Relaxed structures: SnPt3S8

One point defect at a time was put into a sheet of SnPt3S8: Pt-on-S antisite (site 1 of 4); S vacancy (site 2 of 4); Sn-on-Pt antisite (site 1 of 2). The perfect cell has 36 atoms. Its lattice was held, and the atoms relaxed.

A sheet of SnPt3S8, relaxed in HSE06:
36
Lattice="12.2877 0 0 0 10.6785 0 0 0 15.8744" pbc="T T F"
S 4.978 1.78 6.54
S 4.978 5.339 6.54
S 4.978 8.899 6.54
S 2.029 0 6.702
S 8.346 0 6.655
S 11.275 1.78 6.722
S 2.029 3.559 6.702
S 8.346 3.559 6.655
S 11.275 5.339 6.722
S 2.029 7.119 6.702
S 8.346 7.119 6.655
S 11.275 8.899 6.722
Pt 0 0 7.937
Sn 6.144 0 7.937
Pt 3.038 1.78 7.921
Pt 0 3.559 7.937
Sn 6.144 3.559 7.937
Pt 3.038 5.339 7.921
Pt 0 7.119 7.937
Sn 6.144 7.119 7.937
Pt 3.038 8.899 7.921
Pt 9.25 1.78 7.954
Pt 9.25 5.339 7.954
Pt 9.25 8.899 7.954
S 3.941 0 9.219
S 10.259 0 9.172
S 1.013 1.78 9.152
S 3.941 3.559 9.219
S 10.259 3.559 9.172
S 1.013 5.339 9.152
S 3.941 7.119 9.219
S 10.259 7.119 9.172
S 1.013 8.899 9.152
S 7.31 1.78 9.335
S 7.31 5.339 9.335
S 7.31 8.899 9.335

A sheet of SnPt3S8, relaxed in PBEsol:
36
Lattice="12.3062 0 0 0 10.696 0 0 0 15.8744" pbc="T T F"
S 4.971 1.783 6.532
S 4.971 5.348 6.532
S 4.971 8.913 6.532
S 2.032 0 6.706
S 8.37 0 6.657
S 11.291 1.783 6.727
S 2.032 3.565 6.706
S 8.37 3.565 6.657
S 11.291 5.348 6.727
S 2.032 7.131 6.706
S 8.37 7.131 6.657
S 11.291 8.913 6.727
Pt 0 0 7.937
Sn 6.153 0 7.937
Pt 3.045 1.783 7.92
Pt 0 3.565 7.937
Sn 6.153 3.565 7.937
Pt 3.045 5.348 7.92
Pt 0 7.131 7.937
Sn 6.153 7.131 7.937
Pt 3.045 8.913 7.92
Pt 9.261 1.783 7.954
Pt 9.261 5.348 7.954
Pt 9.261 8.913 7.954
S 1.015 1.783 9.148
S 1.015 5.348 9.148
S 1.015 8.913 9.148
S 3.936 0 9.217
S 10.274 0 9.168
S 3.936 3.565 9.217
S 10.274 3.565 9.168
S 3.936 7.131 9.217
S 10.274 7.131 9.168
S 7.336 1.783 9.342
S 7.336 5.348 9.342
S 7.336 8.913 9.342

A sheet of SnPt3S8, relaxed in r2SCAN:
36
Lattice="12.3347 0 0 0 10.7195 0 0 0 15.8744" pbc="T T F"
S 4.996 1.787 6.53
S 4.996 5.36 6.53
S 4.996 8.933 6.53
S 8.377 0 6.641
S 8.377 3.573 6.641
S 8.377 7.146 6.641
S 2.036 0 6.69
S 11.318 1.787 6.708
S 2.036 3.573 6.69
S 11.318 5.36 6.708
S 2.036 7.146 6.69
S 11.318 8.933 6.708
Pt 0 0 7.937
Sn 6.167 0 7.937
Pt 3.05 1.787 7.922
Pt 0 3.573 7.937
Sn 6.167 3.573 7.937
Pt 3.05 5.36 7.922
Pt 0 7.146 7.937
Sn 6.167 7.146 7.937
Pt 3.05 8.933 7.922
Pt 9.285 1.787 7.952
Pt 9.285 5.36 7.952
Pt 9.285 8.933 7.952
S 3.957 0 9.233
S 10.299 0 9.185
S 1.016 1.787 9.166
S 3.957 3.573 9.233
S 10.299 3.573 9.185
S 1.016 5.36 9.166
S 3.957 7.146 9.233
S 10.299 7.146 9.185
S 1.016 8.933 9.166
S 7.338 1.787 9.345
S 7.338 5.36 9.345
S 7.338 8.933 9.345

A neutral Pt-on-S antisite (site 1 of 4) in a sheet of SnPt3S8, 36-atom cell, relaxed in HSE06:
36
Lattice="12.2877 0 0 0 10.6785 0 0 0 15.8744" pbc="T T F"
Pt 11.254 1.78 6.467
S 4.978 5.334 6.549
S 4.978 8.903 6.549
S 4.983 1.78 6.552
S 2.022 0.005 6.702
S 8.36 0.009 6.665
S 2.022 3.554 6.702
S 8.36 3.551 6.665
S 11.274 5.334 6.722
S 2.029 7.119 6.707
S 8.348 7.119 6.66
S 11.274 8.904 6.722
Pt 3.032 1.78 7.925
Pt 0.004 3.568 7.947
Pt 3.034 5.339 7.927
Pt 0.005 7.119 7.945
Sn 6.148 7.119 7.938
Pt 3.034 8.899 7.927
Pt 0.004 10.669 7.947
Sn 6.145 0.004 7.954
Pt 9.237 1.78 7.987
Sn 6.145 3.556 7.954
Pt 9.256 5.337 7.959
Pt 9.256 8.901 7.959
S 0.992 1.78 9.132
S 3.933 0.001 9.226
S 10.273 0.01 9.164
S 10.273 3.55 9.164
S 3.933 3.558 9.226
S 1.019 5.351 9.172
S 3.942 7.119 9.222
S 10.262 7.119 9.176
S 1.019 8.887 9.172
S 7.315 5.338 9.339
S 7.315 8.9 9.339
S 7.292 1.78 9.375

A neutral Pt-on-S antisite (site 1 of 4) in a sheet of SnPt3S8, 36-atom cell, relaxed in PBEsol:
36
Lattice="12.3062 0 0 0 10.696 0 0 0 15.8744" pbc="T T F"
S 4.974 1.783 6.541
Pt 11.267 1.783 6.487
S 4.97 5.343 6.538
S 4.97 8.918 6.538
S 2.021 0.008 6.705
S 8.391 0.013 6.669
S 2.021 3.558 6.705
S 8.391 3.552 6.669
S 11.29 5.339 6.727
S 2.031 7.131 6.708
S 8.374 7.131 6.662
S 11.29 8.922 6.727
Sn 6.155 0.004 7.95
Pt 3.039 1.783 7.924
Sn 6.155 3.561 7.95
Pt 3.04 5.346 7.923
Pt 0.005 7.131 7.944
Sn 6.157 7.131 7.935
Pt 3.04 8.915 7.923
Pt 9.249 1.783 7.996
Pt 0.002 3.572 7.95
Pt 9.267 5.346 7.961
Pt 9.267 8.916 7.961
Pt 0.002 10.689 7.95
S 0.996 1.783 9.134
S 3.929 0.001 9.221
S 10.289 0.006 9.169
S 3.929 3.564 9.221
S 10.289 3.559 9.169
S 1.019 5.357 9.162
S 3.937 7.131 9.216
S 10.278 7.131 9.172
S 1.019 8.904 9.162
S 7.339 5.347 9.345
S 7.339 8.914 9.345
S 7.318 1.783 9.382

A neutral Pt-on-S antisite (site 1 of 4) in a sheet of SnPt3S8, 36-atom cell, relaxed in r2SCAN:
36
Lattice="12.3347 0 0 0 10.7195 0 0 0 15.8744" pbc="T T F"
S 5 1.787 6.54
Pt 11.299 1.787 6.479
S 4.997 5.355 6.537
S 4.997 8.938 6.537
S 8.38 7.146 6.644
S 2.028 0.005 6.69
S 8.391 0.01 6.65
S 2.028 3.568 6.69
S 8.391 3.563 6.65
S 11.318 5.353 6.707
S 2.036 7.146 6.693
S 11.318 8.939 6.707
Pt 3.044 1.787 7.925
Pt 0.004 3.582 7.948
Pt 3.047 5.36 7.927
Pt 0.006 7.146 7.944
Sn 6.172 7.146 7.936
Pt 3.047 8.933 7.927
Pt 0.004 10.71 7.948
Sn 6.168 0.004 7.953
Pt 9.269 1.787 7.987
Sn 6.168 3.569 7.953
Pt 9.29 5.357 7.956
Pt 9.29 8.935 7.956
S 0.995 1.787 9.148
S 3.949 0.001 9.239
S 10.313 0.009 9.177
S 3.949 3.572 9.239
S 10.313 3.564 9.177
S 1.024 5.374 9.185
S 3.96 7.146 9.235
S 10.302 7.146 9.187
S 1.024 8.919 9.185
S 7.344 5.359 9.347
S 7.344 8.934 9.347
S 7.316 1.787 9.384

A neutral S vacancy (site 2 of 4) in a sheet of SnPt3S8, 36-atom cell, relaxed in HSE06:
35
Lattice="12.2877 0 0 0 10.6785 0 0 0 15.8744" pbc="T T F"
S 8.365 0 6.629
S 4.975 1.787 6.58
S 5.015 5.339 6.598
S 4.975 8.891 6.58
S 2.015 0 6.721
S 11.269 1.77 6.673
S 2.042 3.561 6.702
S 8.346 3.555 6.672
S 11.264 5.339 6.694
S 2.042 7.118 6.702
S 8.346 7.124 6.672
S 11.269 8.908 6.673
Pt 12.218 0 7.869
Pt 9.283 1.742 7.891
Pt 3.014 1.771 7.94
Pt 12.28 3.555 7.9
Pt 3.04 5.339 7.938
Pt 12.28 7.124 7.9
Pt 3.014 8.907 7.94
Pt 9.283 8.937 7.891
Sn 6.16 0 7.951
Sn 6.151 3.544 8.01
Pt 9.253 5.339 7.951
Sn 6.151 7.134 8.01
S 0.945 1.76 9.131
S 10.271 3.526 9.143
S 0.993 5.339 9.13
S 10.271 7.152 9.143
S 0.945 8.918 9.131
S 3.934 0 9.241
S 3.916 3.545 9.246
S 3.916 7.133 9.246
S 7.387 1.74 9.33
S 7.387 8.938 9.33
S 7.335 5.339 9.373

A neutral S vacancy (site 2 of 4) in a sheet of SnPt3S8, 36-atom cell, relaxed in PBEsol:
35
Lattice="12.3062 0 0 0 10.696 0 0 0 15.8744" pbc="T T F"
S 8.392 0 6.631
S 4.967 1.793 6.572
S 5.008 5.348 6.593
S 4.967 8.903 6.572
S 2.021 0 6.728
S 11.285 1.772 6.675
S 2.043 3.567 6.707
S 8.366 3.565 6.679
S 11.28 5.348 6.699
S 2.043 7.129 6.707
S 8.366 7.131 6.679
S 11.285 8.924 6.675
Sn 6.17 0 7.946
Pt 12.233 0 7.865
Pt 9.295 1.743 7.89
Pt 3.02 1.773 7.939
Pt 12.298 3.561 7.9
Pt 3.047 5.348 7.939
Pt 12.298 7.135 7.9
Pt 3.02 8.923 7.939
Pt 9.295 8.953 7.89
Sn 6.161 3.551 8.012
Pt 9.261 5.348 7.952
Sn 6.161 7.145 8.012
S 0.943 1.759 9.124
S 10.285 3.529 9.139
S 0.994 5.348 9.127
S 10.285 7.167 9.139
S 0.943 8.937 9.124
S 3.932 0 9.237
S 3.909 3.55 9.244
S 3.909 7.146 9.244
S 7.423 1.737 9.335
S 7.423 8.959 9.335
S 7.362 5.348 9.386

A neutral S vacancy (site 2 of 4) in a sheet of SnPt3S8, 36-atom cell, relaxed in r2SCAN:
35
Lattice="12.3347 0 0 0 10.7195 0 0 0 15.8744" pbc="T T F"
S 8.402 0 6.625
S 4.995 1.793 6.567
S 5.029 5.36 6.583
S 4.995 8.926 6.567
S 2.031 0 6.709
S 11.31 1.773 6.668
S 2.046 3.573 6.69
S 8.372 3.574 6.655
S 11.309 5.36 6.682
S 2.046 7.146 6.69
S 8.372 7.145 6.655
S 11.31 8.947 6.668
Pt 12.269 0 7.871
Pt 3.028 1.777 7.94
Pt 9.315 1.753 7.891
Pt 12.327 3.568 7.904
Pt 3.051 5.36 7.939
Pt 9.284 5.36 7.947
Pt 12.327 7.151 7.904
Pt 3.028 8.942 7.94
Pt 9.315 8.966 7.891
Sn 6.185 0 7.951
Sn 6.172 3.56 8.004
Sn 6.172 7.16 8.004
S 0.951 1.767 9.147
S 0.998 5.36 9.147
S 0.951 8.953 9.147
S 10.31 3.543 9.157
S 10.31 7.177 9.157
S 3.953 0 9.254
S 7.417 1.749 9.339
S 3.933 3.559 9.259
S 3.933 7.16 9.259
S 7.417 8.97 9.339
S 7.361 5.36 9.382

A neutral Sn-on-Pt antisite (site 1 of 2) in a sheet of SnPt3S8, 36-atom cell, relaxed in HSE06:
36
Lattice="12.2877 0 0 0 10.6785 0 0 0 15.8744" pbc="T T F"
S 4.962 5.336 6.533
S 4.962 8.902 6.533
S 4.997 1.78 6.551
S 8.271 3.676 6.561
S 8.343 7.119 6.635
S 8.271 10.562 6.561
S 2.036 -0.001 6.702
S 11.413 1.78 6.657
S 2.036 3.56 6.702
S 11.286 5.343 6.718
S 2.025 7.119 6.699
S 11.286 8.895 6.718
Pt 3.047 1.78 7.923
Pt 0.017 3.567 7.942
Sn 6.138 3.57 7.943
Pt 3.034 5.342 7.921
Pt 9.252 5.355 7.943
Pt 0.004 7.119 7.941
Sn 6.131 7.119 7.912
Pt 3.034 8.896 7.921
Pt 9.252 8.883 7.943
Pt 0.017 10.671 7.942
Sn 6.138 10.668 7.943
Sn 9.225 1.78 7.977
S 1.027 1.78 9.156
S 3.935 3.57 9.221
S 1.017 5.346 9.162
S 3.945 7.119 9.22
S 10.258 7.119 9.17
S 1.017 8.892 9.162
S 3.935 10.668 9.221
S 10.33 3.689 9.252
S 7.313 5.347 9.323
S 7.313 8.891 9.323
S 10.33 10.549 9.252
S 7.153 1.78 9.456

A neutral Sn-on-Pt antisite (site 1 of 2) in a sheet of SnPt3S8, 36-atom cell, relaxed in PBEsol:
36
Lattice="12.3062 0 0 0 10.696 0 0 0 15.8744" pbc="T T F"
S 4.993 1.783 6.546
S 4.955 5.342 6.525
S 4.955 8.919 6.525
S 8.288 3.694 6.555
S 8.366 7.131 6.634
S 8.288 10.567 6.555
S 2.038 0.001 6.706
S 11.438 1.783 6.66
S 2.038 3.564 6.706
S 11.303 5.352 6.72
S 2.03 7.131 6.702
S 11.303 8.91 6.72
Pt 3.056 1.783 7.923
Pt 0.014 3.572 7.943
Sn 6.151 3.575 7.946
Pt 3.041 5.35 7.92
Pt 9.264 5.363 7.941
Pt 0.005 7.131 7.939
Sn 6.14 7.131 7.907
Pt 3.041 8.911 7.92
Pt 9.264 8.898 7.941
Pt 0.014 10.689 7.943
Sn 6.151 10.686 7.946
Sn 9.23 1.783 7.983
S 1.03 1.783 9.153
S 3.931 3.576 9.219
S 1.018 5.354 9.158
S 3.941 7.131 9.217
S 10.275 7.131 9.165
S 1.018 8.907 9.158
S 3.931 10.686 9.219
S 10.35 3.707 9.251
S 7.34 5.357 9.33
S 7.34 8.904 9.33
S 10.35 10.554 9.251
S 7.16 1.783 9.481

A neutral Sn-on-Pt antisite (site 1 of 2) in a sheet of SnPt3S8, 36-atom cell, relaxed in r2SCAN:
36
Lattice="12.3347 0 0 0 10.7195 0 0 0 15.8744" pbc="T T F"
S 5.015 1.787 6.541
S 8.301 3.69 6.549
S 4.981 5.356 6.523
S 4.981 8.936 6.523
S 8.301 10.602 6.549
S 11.456 1.787 6.644
S 8.375 7.146 6.623
S 2.043 -0.001 6.69
S 2.043 3.574 6.69
S 11.329 5.364 6.703
S 2.033 7.146 6.686
S 11.329 8.929 6.703
Pt 3.059 1.787 7.925
Pt 0.016 3.58 7.942
Sn 6.162 3.584 7.944
Pt 3.047 5.363 7.922
Pt 9.287 5.375 7.942
Pt 0.005 7.146 7.94
Sn 6.155 7.146 7.912
Pt 3.047 8.93 7.922
Pt 9.287 8.917 7.942
Pt 0.016 10.712 7.942
Sn 6.162 10.709 7.944
Sn 9.259 1.787 7.975
S 1.03 1.787 9.171
S 3.951 3.584 9.235
S 1.021 5.366 9.175
S 3.962 7.146 9.234
S 10.299 7.146 9.182
S 1.021 8.927 9.175
S 3.951 10.709 9.235
S 10.369 3.702 9.263
S 7.342 5.367 9.334
S 7.342 8.925 9.334
S 10.369 10.59 9.263
S 7.179 1.787 9.466
